TaNbMoP3 (R3)

The starting structure is that of MoP (P-6m2), with 1/3 of the Mo replaced by Ta and 1/3 of the Mo replaced by Nb in one ordered arrangement.

We optimised the atoms and lattice with plane-wave PBEsol in VASP, keeping the symmetry. For comparison we relaxed it with the machine-learned potential SevenNet-0.

Computing times, on virtual CPUs of a shared server
Method | k-points | One run
PBEsol (VASP) | 8×8×8 | 78 s on 1 CPU
SevenNet-0 | n/a | under 1 s on 1 CPU
One run is the wall time to compute the 6-atom cell from scratch, at fixed geometry with those k-points, plus any analysis of its bands, orbitals and charges, which differs between methods.

The density of states is a broadened average over interpolated bands, and can be 20% or more from the value at the Fermi level itself. The formation energy's elemental references include orthorhombic P.

Property | Method and value
Formation energy (eV/atom) | PBEsol gives −0.946, SevenNet-0 gives −0.824
Volume per atom (Å³) | PBEsol gives 15.05, SevenNet-0 gives 15.53
Bulk modulus (GPa) | PBEsol gives 216, SevenNet-0 gives 186
Density of states at E_F (states/eV per atom) | PBEsol gives 0.42
Shear modulus (GPa) | PBEsol gives 133, SevenNet-0 gives 72
Debye temperature from elasticity (K) | PBEsol gives 528, SevenNet-0 gives 396
Highest phonon at Γ (cm⁻¹) | PBEsol gives 396, SevenNet-0 gives 299

It has no band gap in PBEsol, and the states at the Fermi level are mainly Mo d, Nb d and Ta d.

At 0 K, PBEsol finds no imaginary vibration at the zone centre.

The crystal is trigonal (R3). Its primitive cell in POSCAR format:
TaNbMoP3
1.0
0 -3.2652 3.2623
-2.8252 -3.2652 -1.6311
2.8252 -3.2652 -1.6311
P Nb Mo Ta
3 1 1 1
Direct
0.1668 0.5036 0.8295
0.8295 0.1668 0.5036
0.5036 0.8295 0.1668
0.001 0.001 0.001
0.6669 0.6669 0.6669
0.3322 0.3322 0.3322